Monoclinic Hf3Ti2S2Se8 from first principles

The starting structure is that of HfSe2 (P-3m1), with 2/5 of the Hf replaced by Ti and 1/5 of the Se replaced by S in one ordered arrangement.

Method
We optimised the atoms and lattice with plane-wave r2SCAN+D3(BJ) in our DFT code, keeping the symmetry. We then ran the hybrid HSE06+D3(BJ) (our DFT code) and mBEEF (VASP) on the result. For comparison we relaxed it with rVV10 (our DFT code).

Computing times, on virtual CPUs of a shared Intel Xeon server
Method | k-points | One run
r2SCAN+D3(BJ) (our DFT code) | 9×9×2 | 2.3 min on 6 CPUs
r2SCAN+D3(BJ) (VASP) | 9×9×2 | not given
rVV10 (our DFT code) | 9×9×2 | 2 min on 4 CPUs
r2SCAN+D3(BJ)-ATM (our DFT code) | 9×9×2 | 3.7 min on 2 CPUs
mBEEF (VASP) | 9×9×2 | not given
HSE06+D3(BJ) (our DFT code) | 5×5×1 | 2.8 min on 4 CPUs
One run is the wall time to compute the 15-atom cell from scratch, at fixed geometry with those k-points, plus any analysis of its bands, orbitals and charges, which differs between methods.

The formation energy's elemental references include the S8 molecule. mBEEF is a meta-GGA that was fitted to molecules, solids and adsorption together. mBEEF typically makes a semiconductor's gap 0.5 eV too narrow. The density of states is a broadened average over interpolated bands, and can be 20% or more from the value at the Fermi level itself.

Structure
data_Hf3Ti2S2Se8
_symmetry_space_group_name_H-M 'C2/m'
_symmetry_Int_Tables_number 12
_cell_length_a 13.649
_cell_length_b 3.651
_cell_length_c 14.107
_cell_angle_alpha 90
_cell_angle_beta 90.97
_cell_angle_gamma 90
loop_
_atom_site_label
_atom_site_fract_x
_atom_site_fract_y
_atom_site_fract_z
S1 0.0759 0 0.1286
Ti1 0.1025 0 0.2999
Se1 0.341 0 0.0817
Se2 0.4704 0 0.3138
Se3 0.2654 0 0.7115
Se4 0.1379 0 0.4799
Hf1 0.6999 0 0.1035
Hf2 0 0.5 0.5

Properties
Property | Method and value
Band gap (eV) | r2SCAN+D3(BJ) gives 0.22, HSE06+D3(BJ) gives 0.66, rVV10 gives 0.00, mBEEF gives 0.34
Formation energy (eV/atom) | r2SCAN+D3(BJ) gives −1.504, rVV10 gives −1.268
Volume per atom (Å³) | r2SCAN+D3(BJ) gives 23.43, rVV10 gives 23.97
Density of states within 0.4 eV of E_F (states/eV per atom) | rVV10 gives 0.26

The r2SCAN+D3(BJ) gap is so narrow that the bands may be crossed or inverted.